Relaxed structures: SnO

Sheets with different numbers of (001) layers were taken from layered SnO, stacked as in the bulk. Each sheet stands free in vacuum, and its atoms and in-plane lattice relaxed.

A sheet of SnO (P4/nmm), 4 layers, relaxed in rev-vdW-DF2 (VASP):
16
Lattice="3.8353 0 0 0 3.8353 0 0 0 29.8547" pbc="T T F"
Sn 1.918 0 6.436
O 0 0 7.61
O 1.918 1.918 7.61
Sn 0 1.918 8.78
Sn 1.918 0 11.331
O 0 0 12.495
O 1.918 1.918 12.495
Sn 0 1.918 13.659
Sn 1.918 0 16.196
O 0 0 17.36
O 1.918 1.918 17.36
Sn 0 1.918 18.524
Sn 1.918 0 21.075
O 0 0 22.245
O 1.918 1.918 22.245
Sn 0 1.918 23.419
